Computed properties of Mg6HgO7 (R-3m)

Mg6HgO7 was built from Mg6ZnO7 (R-3m; itself made from MgO by substitution) by replacing Zn by Hg.

How was it computed?
We optimised the atoms and lattice with plane-wave r2SCAN in VASP, keeping the symmetry. We then ran the hybrid HSE06 (VASP) on the result. For comparison we relaxed it with PBEsol (VASP).

Computing times, on virtual CPUs of a shared Intel Xeon server
Method | k-points | One run
r2SCAN (VASP) | 9×9×9 | 4 min on 8 CPUs
PBEsol (VASP) | 9×9×9 | 4.7 min on 1 CPU
mBJ (VASP) | 9×9×9 | 5.3 min on 2 CPUs
TASK (VASP) | 9×9×9 | 8.1 min on 2 CPUs
HSE06 (VASP) | 5×5×5 | 33 min on 16 CPUs
One run is the wall time to compute the 14-atom cell from scratch, at fixed geometry with those k-points, plus any analysis of its bands, orbitals and charges, which differs between methods.

A machine-learned potential finds that this structure, once disturbed, distorts and gains at least 42 meV per atom. Spin-orbit coupling is left out of the properties listed below, though the crystal holds Hg.

Where are the atoms?
The crystal is trigonal (R-3m). Its primitive cell in extended XYZ format, in Å:
14
Lattice="-3.0153 0 0 1.5077 -2.6114 0 1.5077 0.8705 17.6862" pbc="T T T"
O 0 0 11.251
O 1.508 -0.87 8.843
O 0 -1.741 6.435
O 0 0 4.028
O -1.508 -0.87 1.691
O 1.508 -0.87 15.996
O 0 -1.741 13.658
Mg 1.508 -0.87 12.456
Mg 0 -1.741 10.047
Mg 0 0 7.639
Mg -1.508 -0.87 5.23
Mg 0 -1.741 2.815
Mg 0 0 14.871
Hg 0 0 0

What does the calculation predict?
Band gap (eV): r2SCAN gives 1.75, HSE06 gives 2.67, PBEsol gives 1.42
Formation energy (eV/atom): r2SCAN gives −2.596, PBEsol gives −2.417
Volume per atom (Å³): r2SCAN gives 9.95, PBEsol gives 10.01
Harmonic-mean electron mass (m_e): r2SCAN gives 0.759, PBEsol gives 0.589

In r2SCAN the valence edge is mainly O p; the conduction edge is mainly O p and Hg s. TASK in the program VASP disagrees on the harmonic-mean electron mass, giving 1.028 m_e.

What is known of its stability?
At 0 K, PBEsol finds it unstable against strain.